Relaxed structures: In4Se3S

In a sheet of In4Se3S, one Se atom in 12 (site 3 of 3) was replaced by Cl, As or Sb. All runs used one cell of 32 atoms, in which the atoms and the in-plane lattice relaxed.

A sheet of In4Se3S, relaxed in r2SCAN:
32
Lattice="-6.9211 7.9948 0 -6.9211 -7.9948 0 0 0 18.4504" pbc="T T F"
Se -5.771 -5.996 6.545
Se -9.233 -3.997 6.549
Se -5.771 -1.999 6.545
Se -9.233 0 6.549
Se -2.312 0 6.549
Se -5.771 1.999 6.545
Se -9.233 3.997 6.549
Se -5.771 5.996 6.545
In -8.078 -5.996 7.831
In -4.62 -3.997 7.831
In -8.078 -1.999 7.831
In -11.541 0 7.831
In -4.62 0 7.831
In -8.078 1.999 7.831
In -4.62 3.997 7.831
In -8.078 5.996 7.831
In -8.059 -5.996 10.628
In -4.635 -3.997 10.629
In -8.059 -1.999 10.628
In -11.556 0 10.629
In -4.635 0 10.629
In -8.059 1.999 10.628
In -4.635 3.997 10.629
In -8.059 5.996 10.628
S -5.771 -5.996 11.732
S -5.771 -1.999 11.732
S -5.771 1.999 11.732
S -5.771 5.996 11.732
Se -9.231 -3.997 11.912
Se -9.231 0 11.912
Se -2.31 0 11.912
Se -9.231 3.997 11.912

A sheet of In4Se3S, relaxed in PBEsol:
32
Lattice="-6.8538 7.9164 0 -6.8538 -7.9164 0 0 0 18.4504" pbc="T T F"
Se -5.715 -5.937 6.536
Se -9.143 -3.958 6.541
Se -5.715 -1.979 6.536
Se -9.143 0 6.541
Se -2.289 0 6.541
Se -5.715 1.979 6.536
Se -9.143 3.958 6.541
Se -5.715 5.937 6.536
In -7.998 -5.937 7.842
In -4.575 -3.958 7.843
In -7.998 -1.979 7.842
In -11.429 0 7.843
In -4.575 0 7.843
In -7.998 1.979 7.842
In -4.575 3.958 7.843
In -7.998 5.937 7.842
In -7.981 -5.937 10.616
In -4.59 -3.958 10.618
In -7.981 -1.979 10.616
In -11.444 0 10.618
In -4.59 0 10.618
In -7.981 1.979 10.616
In -4.59 3.958 10.618
In -7.981 5.937 10.616
S -5.715 -5.937 11.742
S -5.715 -1.979 11.742
S -5.715 1.979 11.742
S -5.715 5.937 11.742
Se -9.142 -3.958 11.919
Se -9.142 0 11.919
Se -2.288 0 11.919
Se -9.142 3.958 11.919

A sheet of In4Se3S, relaxed in r2SCAN+D3(BJ):
32
Lattice="-6.8868 7.9554 0 -6.8868 -7.9554 0 0 0 18.4504" pbc="T T F"
Se -5.743 -5.967 6.543
Se -9.187 -3.978 6.545
Se -5.743 -1.989 6.543
Se -9.187 0 6.545
Se -2.3 0 6.545
Se -5.743 1.989 6.543
Se -9.187 3.978 6.545
Se -5.743 5.967 6.543
In -8.038 -5.967 7.835
In -4.597 -3.978 7.836
In -8.038 -1.989 7.835
In -11.484 0 7.836
In -4.597 0 7.836
In -8.038 1.989 7.835
In -4.597 3.978 7.836
In -8.038 5.967 7.835
In -8.02 -5.967 10.623
In -4.611 -3.978 10.625
In -8.02 -1.989 10.623
In -11.498 0 10.625
In -4.611 0 10.625
In -8.02 1.989 10.623
In -4.611 3.978 10.625
In -8.02 5.967 10.623
S -5.742 -5.967 11.735
S -5.742 -1.989 11.735
S -5.742 1.989 11.735
S -5.742 5.967 11.735
Se -9.185 -3.978 11.915
Se -9.185 0 11.915
Se -2.298 0 11.915
Se -9.185 3.978 11.915

Cl substituting for Se (site 3 of 3) in a sheet of In4Se3S, 1 in 12, relaxed in r2SCAN:
32
Lattice="-6.967 8.0042 0 -6.967 -8.0042 0 0 0 18.4504" pbc="T T F"
Se -5.781 -6.004 6.502
Se -9.296 -3.988 6.501
Se -5.829 -1.998 6.513
Se -2.343 0 6.52
Se -5.829 1.998 6.513
Se -9.296 3.988 6.501
Se -5.781 6.004 6.502
Cl -9.282 0 6.826
In -8.112 -6.005 7.785
In -4.641 -3.999 7.806
In -4.656 0 7.809
In -4.641 3.999 7.806
In -8.112 6.005 7.785
In -8.038 -2.165 7.905
In -11.79 0 7.899
In -8.038 2.165 7.905
In -8.092 -5.998 10.586
In -4.679 -3.991 10.616
In -4.67 0 10.613
In -4.679 3.991 10.616
In -8.092 5.998 10.586
In -8.106 -2.024 10.692
In -11.675 0 10.696
In -8.106 2.024 10.692
S -5.82 -5.976 11.732
S -5.799 -1.991 11.729
S -5.799 1.991 11.729
S -5.82 5.976 11.732
Se -2.319 0 11.846
Se -9.318 -4.032 11.897
Se -9.308 0 11.894
Se -9.318 4.032 11.897

Cl substituting for Se (site 3 of 3) in a sheet of In4Se3S, 1 in 12, relaxed in PBEsol:
32
Lattice="-6.9016 7.9247 0 -6.9016 -7.9247 0 0 0 18.4504" pbc="T T F"
Se -5.723 -5.941 6.486
Se -9.212 -3.95 6.492
Se -5.775 -1.976 6.5
Se -2.322 0 6.514
Se -5.775 1.976 6.5
Se -9.212 3.95 6.492
Se -5.723 5.941 6.486
Cl -9.198 0 6.874
In -8.03 -5.943 7.79
In -4.601 -3.956 7.815
In -4.614 0 7.818
In -4.601 3.956 7.815
In -8.03 5.943 7.79
In -7.953 -2.159 7.922
In -11.697 0 7.91
In -7.953 2.159 7.922
In -8.013 -5.936 10.568
In -4.637 -3.951 10.602
In -4.628 0 10.599
In -4.637 3.951 10.602
In -8.013 5.936 10.568
In -8.025 -2.008 10.686
In -11.57 0 10.685
In -8.025 2.008 10.686
S -5.768 -5.914 11.741
S -5.74 -1.972 11.742
S -5.74 1.972 11.742
S -5.768 5.914 11.741
Se -2.296 0 11.843
Se -9.233 -3.998 11.902
Se -9.222 0 11.896
Se -9.233 3.998 11.902

Cl substituting for Se (site 3 of 3) in a sheet of In4Se3S, 1 in 12, relaxed in r2SCAN+D3(BJ):
32
Lattice="-6.9281 7.9619 0 -6.9281 -7.9619 0 0 0 18.4504" pbc="T T F"
Se -5.744 -5.973 6.501
Se -9.244 -3.966 6.496
Se -5.798 -1.985 6.513
Se -2.33 0 6.515
Se -5.798 1.985 6.513
Se -9.244 3.966 6.496
Se -5.744 5.973 6.501
Cl -9.228 0 6.804
In -8.065 -5.973 7.787
In -4.614 -3.976 7.812
In -4.628 0 7.816
In -4.614 3.976 7.812
In -8.065 5.973 7.787
In -8 -2.148 7.907
In -11.716 0 7.904
In -8 2.148 7.907
In -8.047 -5.966 10.579
In -4.653 -3.968 10.613
In -4.643 0 10.61
In -4.653 3.968 10.613
In -8.047 5.966 10.579
In -8.064 -2.011 10.687
In -11.609 0 10.693
In -8.064 2.011 10.687
S -5.787 -5.942 11.737
S -5.768 -1.98 11.734
S -5.768 1.98 11.734
S -5.787 5.942 11.737
Se -9.266 -4.012 11.901
Se -9.257 0 11.904
Se -2.304 0 11.85
Se -9.266 4.012 11.901

As substituting for Se (site 3 of 3) in a sheet of In4Se3S, 1 in 12, spin-polarized, relaxed in r2SCAN:
32
Lattice="-6.9601 8.0383 0 -6.9601 -8.0383 0 0 0 18.4504" pbc="T T F"
Se -9.286 -4.051 6.547
Se -9.286 4.051 6.547
Se -5.852 -6.008 6.556
Se -5.757 -2.031 6.553
Se -2.325 0 6.567
Se -5.757 2.031 6.553
Se -5.852 6.008 6.556
As -9.282 0 6.748
In -4.629 -4.042 7.833
In -8.089 -2.055 7.787
In -11.66 0 7.785
In -4.645 0 7.828
In -8.089 2.055 7.787
In -4.629 4.042 7.833
In -8.147 -6.034 7.852
In -8.147 6.034 7.852
In -8.115 -6.03 10.645
In -4.655 -4.027 10.63
In -8.081 -2.046 10.607
In -11.663 0 10.608
In -4.657 0 10.626
In -8.081 2.046 10.607
In -4.655 4.027 10.63
In -8.115 6.03 10.645
S -5.81 -6.026 11.728
S -5.792 -2.013 11.719
S -5.792 2.013 11.719
S -5.81 6.026 11.728
Se -9.281 0 11.802
Se -9.285 -4.017 11.917
Se -2.331 0 11.92
Se -9.285 4.017 11.917

As substituting for Se (site 3 of 3) in a sheet of In4Se3S, 1 in 12, spin-polarized, relaxed in PBEsol:
32
Lattice="-6.8982 7.9652 0 -6.8982 -7.9652 0 0 0 18.4504" pbc="T T F"
Se -9.204 -4.018 6.547
Se -9.204 4.018 6.547
Se -5.804 -5.951 6.556
Se -5.702 -2.013 6.552
Se -2.301 0 6.563
Se -5.702 2.013 6.552
Se -5.804 5.951 6.556
As -9.201 0 6.703
In -4.589 -4.007 7.849
In -8.024 -2.023 7.787
In -11.542 0 7.788
In -4.6 0 7.841
In -8.024 2.023 7.787
In -4.589 4.007 7.849
In -8.076 -5.98 7.871
In -8.076 5.98 7.871
In -8.045 -5.978 10.64
In -4.614 -3.99 10.621
In -8.003 -2.037 10.589
In -11.571 0 10.592
In -4.61 0 10.617
In -8.003 2.037 10.589
In -4.614 3.99 10.621
In -8.045 5.978 10.64
S -5.759 -5.971 11.738
S -5.739 -1.994 11.728
S -5.739 1.994 11.728
S -5.759 5.971 11.738
Se -9.198 0 11.783
Se -9.203 -3.979 11.925
Se -2.311 0 11.936
Se -9.203 3.979 11.925

As substituting for Se (site 3 of 3) in a sheet of In4Se3S, 1 in 12, spin-polarized, relaxed in r2SCAN+D3(BJ):
32
Lattice="-6.9269 8.0002 0 -6.9269 -8.0002 0 0 0 18.4504" pbc="T T F"
Se -9.242 -4.031 6.541
Se -5.728 -2.022 6.548
Se -5.728 2.022 6.548
Se -9.242 4.031 6.541
Se -5.824 -5.979 6.553
Se -2.315 0 6.563
Se -5.824 5.979 6.553
As -9.24 0 6.76
In -4.606 -4.024 7.836
In -8.048 -2.05 7.793
In -11.609 0 7.796
In -4.624 0 7.832
In -8.048 2.05 7.793
In -4.606 4.024 7.836
In -8.109 -6.004 7.854
In -8.109 6.004 7.854
In -8.077 -6 10.639
In -4.632 -4.008 10.625
In -8.042 -2.039 10.602
In -11.61 0 10.607
In -4.634 0 10.621
In -8.042 2.039 10.602
In -4.632 4.008 10.625
In -8.077 6 10.639
S -5.783 -5.996 11.731
S -5.763 -2.004 11.722
S -5.763 2.004 11.722
S -5.783 5.996 11.731
Se -9.236 0 11.801
Se -9.241 -3.998 11.92
Se -2.319 0 11.92
Se -9.241 3.998 11.92

Sb substituting for Se (site 3 of 3) in a sheet of In4Se3S, 1 in 12, spin-polarized, relaxed in r2SCAN:
32
Lattice="-6.9962 8.0788 0 -6.9962 -8.0788 0 0 0 18.4504" pbc="T T F"
Sb -9.328 0 6.523
Se -5.929 -6.015 6.576
Se -9.336 -4.101 6.558
Se -5.739 -2.061 6.568
Se -2.337 0 6.59
Se -5.739 2.061 6.568
Se -9.336 4.101 6.558
Se -5.929 6.015 6.576
In -8.085 -2.126 7.775
In -11.797 0 7.771
In -4.665 0 7.839
In -8.085 2.126 7.775
In -8.215 -6.071 7.884
In -4.638 -4.083 7.85
In -4.638 4.083 7.85
In -8.215 6.071 7.884
In -4.677 -4.054 10.646
In -8.114 -2.068 10.595
In -11.736 0 10.595
In -4.68 0 10.638
In -8.114 2.068 10.595
In -4.677 4.054 10.646
In -8.162 -6.062 10.675
In -8.162 6.062 10.675
S -5.84 -6.062 11.729
S -5.822 -2.027 11.713
S -5.822 2.027 11.713
S -5.84 6.062 11.729
Se -9.327 0 11.753
Se -9.331 -4.027 11.923
Se -2.351 0 11.938
Se -9.331 4.027 11.923

Sb substituting for Se (site 3 of 3) in a sheet of In4Se3S, 1 in 12, spin-polarized, relaxed in PBEsol:
32
Lattice="-6.9322 8.0033 0 -6.9322 -8.0033 0 0 0 18.4504" pbc="T T F"
Sb -9.245 0 6.492
Se -5.879 -5.957 6.575
Se -9.251 -4.064 6.556
Se -5.682 -2.042 6.566
Se -2.312 0 6.585
Se -5.682 2.042 6.566
Se -9.251 4.064 6.556
Se -5.879 5.957 6.575
In -8.016 -2.095 7.777
In -11.677 0 7.776
In -8.016 2.095 7.777
In -8.142 -6.015 7.901
In -4.596 -4.048 7.864
In -4.619 0 7.85
In -4.596 4.048 7.864
In -8.142 6.015 7.901
In -4.634 -4.015 10.636
In -8.035 -2.056 10.579
In -11.639 0 10.582
In -4.633 0 10.627
In -8.035 2.056 10.579
In -4.634 4.015 10.636
In -8.089 -6.007 10.668
In -8.089 6.007 10.668
S -5.786 -6.005 11.74
S -5.767 -2.006 11.721
Se -9.243 0 11.739
S -5.767 2.006 11.721
S -5.786 6.005 11.74
Se -9.247 -3.988 11.931
Se -9.247 3.988 11.931
Se -2.33 0 11.952

Sb substituting for Se (site 3 of 3) in a sheet of In4Se3S, 1 in 12, spin-polarized, relaxed in r2SCAN+D3(BJ):
32
Lattice="-6.9626 8.0402 0 -6.9626 -8.0402 0 0 0 18.4504" pbc="T T F"
Sb -9.289 0 6.533
Se -5.901 -5.986 6.574
Se -9.291 -4.082 6.551
Se -5.709 -2.051 6.564
Se -2.325 0 6.587
Se -5.709 2.051 6.564
Se -9.291 4.082 6.551
Se -5.901 5.986 6.574
In -8.042 -2.121 7.779
In -11.746 0 7.783
In -4.642 0 7.842
In -8.042 2.121 7.779
In -8.177 -6.041 7.887
In -4.614 -4.065 7.853
In -4.614 4.065 7.853
In -8.177 6.041 7.887
In -4.653 -4.034 10.641
In -8.075 -2.06 10.589
In -11.683 0 10.595
In -4.657 0 10.633
In -8.075 2.06 10.589
In -4.653 4.034 10.641
In -8.125 -6.032 10.67
In -8.125 6.032 10.67
S -5.812 -6.031 11.733
S -5.793 -2.017 11.716
S -5.793 2.017 11.716
S -5.812 6.031 11.733
Se -9.282 0 11.751
Se -9.287 -4.007 11.926
Se -2.339 0 11.939
Se -9.287 4.007 11.926
